Computed properties of ZnInF5 (C2/c)

The starting structure is a calculated one from the Alexandria database (agm003758935).

Structure relaxed by HSE06 in our DFT code. Relaxed separately: r2SCAN (our DFT code) and the machine-learned potential PET-MAD-S 1.6.

Computing times, on virtual CPUs of a shared AMD EPYC server
Method | k-points | One run
HSE06 (our DFT code) | 5×5×4 | 49 s on 4 CPUs
r2SCAN (our DFT code) | 5×5×4 | 63 s on 1 CPU
r2SCAN+rVV10 (VASP) | 5×5×4 | not given
MGGAC (VASP) | 5×5×4 | not given
DD-RSH-CAM (our DFT code) | 3×3×2 | 80 s on 1 CPU
PET-MAD-S 1.6 | n/a | under 1 s on 1 CPU
One run is the wall time to compute the 14-atom cell from scratch, at fixed geometry with those k-points, plus any analysis of its bands, orbitals and charges, which differs between methods. One run of DD-RSH-CAM (our DFT code) leaves out the run for its permittivity.

data_ZnInF5
_symmetry_space_group_name_H-M 'C2/c'
_symmetry_Int_Tables_number 15
_cell_length_a 8.754
_cell_length_b 6.516
_cell_length_c 7.371
_cell_angle_alpha 90
_cell_angle_beta 114.31
_cell_angle_gamma 90
loop_
_atom_site_label
_atom_site_fract_x
_atom_site_fract_y
_atom_site_fract_z
F1 0 0.1209 0.25
F2 0.4854 0.1852 0.04
F3 0.2477 0.0396 0.6334
Zn1 0 0 0
In1 0 0.4517 0.25

Zn has 6 F at 1.99 to 2.08 Å; In has 7 F at 2.01 to 2.37 Å.

At 0 K, HSE06 finds no imaginary vibration at the zone centre, though local-orbital PBEsol in the program SIESTA finds it unstable, with imaginary vibration at the zone centre (down to 43i cm⁻¹).

Property | HSE06 | r2SCAN | PET-MAD-S 1.6
Band gap (eV) | 5.60 | 3.84 | n/a
Formation energy (eV/atom) | −2.551 | −2.679 | −2.703
Volume per atom (Å³) | 13.68 | 13.48 | 13.44
Bulk modulus (GPa) | n/a | n/a | 100
Harmonic-mean electron mass (m_e) | n/a | 0.454 | n/a
Shear modulus (GPa) | n/a | n/a | 35

In HSE06 the gap is indirect. The hybrid DD-RSH-CAM in our DFT code disagrees on the band gap, giving 9.95 eV.